Crystal record: NiVO3 (R-3)

NiVO3 was modelled from NiTiO3 (R-3) by replacing Ti by V.

Structure relaxed by r2SCAN in our DFT code. Relaxed separately: PBEsol (our DFT code) and the machine-learned potential MACE-MPA-0.

Computing times, on virtual CPUs of a shared AMD EPYC server
Method | k-points | One run
r2SCAN (our DFT code) | 7×7×7 | 92 s on 1 CPU
r2SCAN (VASP) | 7×7×7 | not given
PBEsol (our DFT code) | 7×7×7 | 49 s on 1 CPU
r2SCAN (our DFT code, second run) | 7×7×7 | 72 s on 1 CPU
MACE-MPA-0 | n/a | under 1 s on 1 CPU
PBEsol+DMFT (w2dynamics) | 8×8×8 | not given
One run is the wall time to compute the 10-atom cell from scratch, at fixed geometry with those k-points, plus any analysis of its bands, orbitals and charges, which differs between methods. DMFT's k-points and times are for primitive cells, which can have fewer atoms, and one run covers its bands and all the iterations of its loop.

A machine-learned potential finds that this structure, once disturbed, distorts and gains at least 6 meV per atom. The last r2SCAN run on this cell left a force of 0.17 eV/Å, so it isn't at rest in the electronic state that this run found. r2SCAN tends to overstate a metal's moments. r2SCAN often misses the gap of magnetic compounds like this one. The density of states is a broadened average over interpolated bands, and can be 20% or more from the value at the Fermi level itself. Bulk NiVO3 was computed with parallel spins. At its relaxed geometry under PBEsol, one antiparallel start ends about 60 meV per magnetic atom higher, and no other order was tried. That test may not hold for r2SCAN, which finds much larger moments.

data_NiVO3
_symmetry_space_group_name_H-M 'R-3'
_symmetry_Int_Tables_number 148
_cell_length_a 4.94
_cell_length_b 4.94
_cell_length_c 13.692
_cell_angle_alpha 90
_cell_angle_beta 90
_cell_angle_gamma 120
loop_
_atom_site_label
_atom_site_fract_x
_atom_site_fract_y
_atom_site_fract_z
O1 0.3632 0.0173 0.08
V1 0 0 0.3538
Ni1 0 0 0.1516

Property | r2SCAN | PBEsol | MACE-MPA-0
Formation energy (eV/atom) | −2.021 | n/a | n/a
Spin moment per atom (μB) | 0.60 | 0.20 | n/a
Volume per atom (Å³) | 9.64 | n/a | 10.25
Density of states at E_F (states/eV per atom) | 0.51 | 0.35 | n/a

It has no band gap in r2SCAN, and the states at the Fermi level are mainly V d. The hybrid HSE06 in our DFT code has no result, as its electronic state failed the program's own checks. The hybrid HSE06 in the program VASP has no result, as it failed a test of convergence. Dynamical mean-field theory (PBEsol+DMFT in w2dynamics; U = 8.9 eV and J = 0.93 eV on Ni d; U = 5.8 eV and J = 0.64 eV on V d; a static U of 8 eV on O p) describes the paramagnet at 600 K. Such results depend on U and J, and some true Mott insulators stay metals. The paramagnet is a metal whose carriers scatter off the localised d electrons of Ni, so no mass enhancement is given. It has unscreened d moments of up to 1.8 μB.

At 0 K, PBEsol finds no imaginary vibration at the zone centre, though MACE-MPA-0 finds it unstable, with imaginary vibration at the zone centre (down to 41i cm⁻¹).